Relaxed structures: WP4

Films of WP4 with (001) faces were cut to different thicknesses. Each has the bulk's composition, and bare surfaces. The in-plane lattice was held at the bulk's, and all atoms relaxed.

WP4 (C2/c), relaxed in r2SCAN+SOC:
{"group": "C2/c", "cell": {"a": 5.326, "b": 11.142, "c": 5.876, "beta": 111.01}, "sites": [["P", "8f", 0.2216, 0.4064, 0.8171], ["P", "8f", 0.2229, 0.2772, 0.3119], ["W", "4e", 0, 0.06, 0.75]]}

The (001) surface of WP4 (C2/c), 5.4 Å film, relaxed in r2SCAN:
10
Lattice="6.1764 -0.0011 0 -2.2947 4.8054 0 0 0 16.4508" pbc="T T F"
P -0.858 4.398 6.341
P 2.214 2.915 6.509
P 0.092 2.514 6.985
P 3.005 0.952 7.114
W 5.443 0.295 7.156
P 2.281 0.912 9.337
W -0.158 1.569 9.294
P 2.899 4.155 9.466
P 0.777 3.755 9.942
P 3.849 2.271 10.11

The (001) surface of WP4 (C2/c), 5.4 Å film, relaxed in PBEsol:
10
Lattice="6.1552 0.001 0 -2.2852 4.7854 0 0 0 16.4508" pbc="T T F"
P -0.836 4.393 6.35
P 2.235 2.921 6.549
P 0.111 2.517 7.011
P 3.035 0.951 7.115
W 5.436 0.3 7.152
P 2.233 0.907 9.336
W -0.168 1.559 9.299
P 2.872 4.127 9.44
P 0.748 3.723 9.901
P 3.819 2.25 10.101

The (001) surface of WP4 (C2/c), 5.4 Å film, relaxed in r2SCAN+SOC:
10
Lattice="6.1747 -0.0021 0 -2.2949 4.8056 0 0 0 16.4508" pbc="T T F"
P -0.87 4.381 6.344
P 2.202 2.897 6.488
P 0.08 2.494 6.991
P 2.993 0.939 7.114
W 5.43 0.269 7.158
P 2.291 0.924 9.337
W -0.146 1.594 9.292
P 2.909 4.174 9.459
P 0.787 3.771 9.963
P 3.859 2.287 10.107

The (001) surface of WP4 (C2/c), 8.1 Å film, relaxed in r2SCAN:
15
Lattice="6.1764 -0.0011 0 -2.2947 4.8054 0 0 0 19.1643" pbc="T T F"
P 2.082 2.827 6.321
P -0.979 4.261 6.573
P 2.957 0.926 7.011
W 5.344 0.151 7.071
P 0.047 2.385 7.144
P 2.314 1.039 9.186
P 3.021 4.327 9.289
W 0.005 1.72 9.582
P 3.928 2.427 9.875
P 0.927 3.945 9.978
P 0.548 1.335 12.02
W 4.436 2.054 12.093
P 1.243 4.515 12.153
P -0.932 4.163 12.591
P 2.171 2.639 12.844

The (001) surface of WP4 (C2/c), 8.1 Å film, relaxed in PBEsol:
15
Lattice="6.1552 0.001 0 -2.2852 4.7854 0 0 0 19.1643" pbc="T T F"
P 2.086 2.834 6.356
P -0.968 4.252 6.627
P 2.971 0.926 7.035
W 5.323 0.156 7.082
P 0.06 2.375 7.165
P 2.278 1.029 9.188
P 2.989 4.304 9.291
W -0.006 1.708 9.582
P 3.896 2.405 9.873
P 0.902 3.91 9.976
P 0.554 1.339 11.999
W 4.422 2.042 12.082
P 1.257 4.515 12.13
P -0.917 4.146 12.537
P 2.185 2.627 12.808

The (001) surface of WP4 (C2/c), 8.1 Å film, relaxed in r2SCAN+SOC:
15
Lattice="6.1747 -0.0021 0 -2.2949 4.8056 0 0 0 19.1643" pbc="T T F"
P 2.081 2.83 6.321
P -0.978 4.265 6.555
P 2.955 0.926 7.011
W 5.343 0.155 7.073
P 0.045 2.39 7.145
P 2.312 1.037 9.185
P 3.016 4.325 9.29
W 0.002 1.719 9.582
P 3.924 2.425 9.874
P 0.924 3.944 9.979
P 0.551 1.33 12.019
W 4.438 2.05 12.091
P 1.242 4.513 12.153
P -0.928 4.162 12.609
P 2.173 2.637 12.843

The (001) surface of WP4 (C2/c), 10.9 Å film, relaxed in r2SCAN:
20
Lattice="6.1764 -0.0011 0 -2.2947 4.8054 0 0 0 21.8777" pbc="T T F"
P 2.16 2.879 6.311
P -0.893 4.307 6.487
P 3.029 0.97 6.982
W 5.433 0.203 7.093
P 0.116 2.434 7.114
P 2.349 1.083 9.138
P 3.05 4.326 9.28
W -0.004 1.738 9.533
P 0.906 3.957 9.893
P 3.911 2.434 9.971
P 0.484 1.295 11.907
P 1.194 4.577 11.984
W 4.4 1.991 12.345
P -0.949 4.209 12.598
P 2.046 2.646 12.739
P 4.28 1.295 14.764
W -1.038 3.526 14.785
P 1.366 2.759 14.896
P 2.994 4.227 15.391
P 2.235 0.85 15.567

The (001) surface of WP4 (C2/c), 10.9 Å film, relaxed in PBEsol:
20
Lattice="6.1552 0.001 0 -2.2852 4.7854 0 0 0 21.8777" pbc="T T F"
P 2.134 2.886 6.363
P -0.913 4.298 6.571
P 3.018 0.973 7.02
W 5.381 0.206 7.11
P 0.096 2.423 7.149
P 2.295 1.081 9.157
P 3.011 4.311 9.294
W -0.03 1.738 9.56
P 0.875 3.934 9.901
P 3.869 2.419 9.979
P 0.512 1.296 11.899
P 1.221 4.567 11.977
W 4.412 1.978 12.317
P -0.914 4.19 12.584
P 2.087 2.635 12.721
P 4.285 1.293 14.729
W -1 3.51 14.767
P 1.363 2.743 14.858
P 3.009 4.203 15.307
P 2.247 0.83 15.515

The (001) surface of WP4 (C2/c), 10.9 Å film, relaxed in r2SCAN+SOC:
20
Lattice="6.1747 -0.0021 0 -2.2949 4.8056 0 0 0 21.8777" pbc="T T F"
P 2.169 2.886 6.31
P -0.883 4.315 6.464
P 3.036 0.974 6.981
W 5.44 0.211 7.096
P 0.123 2.444 7.114
P 2.353 1.083 9.137
P 3.049 4.325 9.28
W -0.002 1.738 9.528
P 0.908 3.958 9.892
P 3.912 2.434 9.973
P 0.482 1.294 11.905
P 1.191 4.576 11.986
W 4.396 1.99 12.35
P -0.95 4.209 12.597
P 2.041 2.645 12.741
P 4.271 1.284 14.764
W -1.047 3.517 14.782
P 1.357 2.754 14.897
P 2.982 4.218 15.413
P 2.224 0.842 15.568
